Relaxed structures: BeGeS3

In BeGeS3, one Ge atom in 7 was replaced by B or Bi. All runs used one cell of 35 atoms, in which the atoms and the lattice relaxed.

B substituting for Ge in BeGeS3 (R3m), 1 in 7, spin-polarized, relaxed in PBE+D3(BJ) (Quantum ESPRESSO):
{"group": "R3", "cell": {"a": 9.022, "c": 27.823}, "sites": [["B", "3a", 0, 0, 0.9268], ["Be", "3a", 0, 0, 0.1369], ["Be", "9b", 0.0468, 0.809, 0.8028], ["Be", "9b", 0.1437, 0.4287, 0.1398], ["Ge", "9b", 0.0385, 0.8001, 0.6417], ["Ge", "9b", 0.1498, 0.4236, 0.9746], ["S", "3a", 0, 0, 0.3577], ["S", "3a", 0, 0, 0.5909], ["S", "3a", 0, 0, 0.796], ["S", "9b", 0.0486, 0.7958, 0.0251], ["S", "9b", 0.0486, 0.8097, 0.478], ["S", "9b", 0.059, 0.8195, 0.2562], ["S", "9b", 0.1333, 0.4286, 0.3555], ["S", "9b", 0.1427, 0.4284, 0.8028], ["S", "9b", 0.1562, 0.4467, 0.5873]]}

Bi substituting for Ge in BeGeS3 (R3m), 1 in 7, spin-polarized, relaxed in PBE+D3(BJ) (Quantum ESPRESSO):
{"group": "R3", "cell": {"a": 9.144, "c": 27.577}, "sites": [["Be", "3a", 0, 0, 0.1372], ["Be", "9b", 0.0476, 0.8094, 0.8051], ["Be", "9b", 0.1426, 0.4283, 0.1388], ["Bi", "3a", 0, 0, 0.9697], ["Ge", "9b", 0.0417, 0.8089, 0.6385], ["Ge", "9b", 0.1426, 0.4341, 0.9714], ["S", "3a", 0, 0, 0.3552], ["S", "3a", 0, 0, 0.5881], ["S", "3a", 0, 0, 0.8078], ["S", "9b", 0.0428, 0.8078, 0.2542], ["S", "9b", 0.0475, 0.8096, 0.4726], ["S", "9b", 0.0535, 0.7908, 0.0243], ["S", "9b", 0.1194, 0.3984, 0.5844], ["S", "9b", 0.1416, 0.4309, 0.3556], ["S", "9b", 0.1431, 0.4286, 0.8024]]}
